Ca2CoZnO2Se2 (P3m1)

Ca2CoZnO2Se2 was derived from Sr2CoZnO2Se2 (P3m1) by replacing Sr by Ca.

The geometry is from HSE06 (our DFT code, 420 eV cutoff) under symmetry constraints. Single-point runs followed with optB88-vdW+U (VASP; U = 3.32 eV on Co d, U = 7.5 eV on Zn d). Values from r2SCAN (our DFT code) follow a separate relaxation.

Computing times, on virtual CPUs of a shared AMD EPYC server
Method | k-points | One run
HSE06 (our DFT code) | 5×5×2 | 85 s on 2 CPUs
r2SCAN (our DFT code) | 10×10×3 | 2 min on 1 CPU
optB88-vdW+U (VASP) | 10×10×3 | not given
r2SCAN (our DFT code, second run) | 10×10×3 | 81 s on 1 CPU
HLE17 (VASP) | 10×10×3 | not given
PBEsol+DMFT (w2dynamics) | 10×10×4 | not given
One run is the wall time to compute the 8-atom cell from scratch, at fixed geometry with those k-points, plus any analysis of its bands, orbitals and charges, which differs between methods. Semilocal runs correct the energies, forces and stresses of HSE06 (our DFT code) for a coarse k-mesh, and a single run's time leaves them out. DMFT's k-points and times are for primitive cells, which can have fewer atoms, and one run covers its bands and all the iterations of its loop.

The HSE06 k-mesh is coarse, which can put its gap about 0.05 eV off. Bulk Ca2CoZnO2Se2 was computed with parallel spins. At its relaxed geometry under PBEsol, the lower of two antiparallel starts ends about 80 meV per magnetic atom lower, so the moment, gap and stability given are not the ground state's. That test may not hold for HSE06, which finds much larger moments.

Property | HSE06 | r2SCAN | optB88-vdW+U
Band gap (eV) | 2.35 | 0.76 | 0.94
Formation energy (eV/atom) | −1.907 | −1.886 | n/a
Spin moment per atom (μB) | 0.38 | 0.38 | 0.38
Volume per atom (Å³) | 18.80 | 18.46 | n/a

Local-orbital LDA in the program SIESTA disagrees on the band gap, giving 0.00 eV. PBEsol in our DFT code disagrees on the band gap, giving 0.00 eV. Dynamical mean-field theory (PBEsol+DMFT in w2dynamics; U = 8.1 eV and J = 0.88 eV on Co d; a static U of 8 eV on O p and 3 eV on Se p) describes the paramagnet at 600 K. Such results depend on U and J, and a gap is typically 0.6 eV off. The paramagnet is an insulator, whose states are 68% Co d just below the gap and 66% just above. It has a gap of about 2.5 eV and unscreened d moments of up to 2.8 μB.

At 0 K, HSE06 finds no imaginary vibration at the zone centre.

The crystal is trigonal (P3m1). Its primitive cell in extended XYZ format, in Å:
8
Lattice="1.9348 0 3.3512 1.9348 0 -3.3512 0 11.5981 0" pbc="T T T"
O 1.935 0.639 1.117
O 1.935 6.404 1.117
Co 1.935 2.512 1.117
Zn 1.935 8.303 1.117
Se 0 3.498 0
Se 1.935 9.342 -1.117
Ca 0 0.017 0
Ca 1.935 5.767 -1.117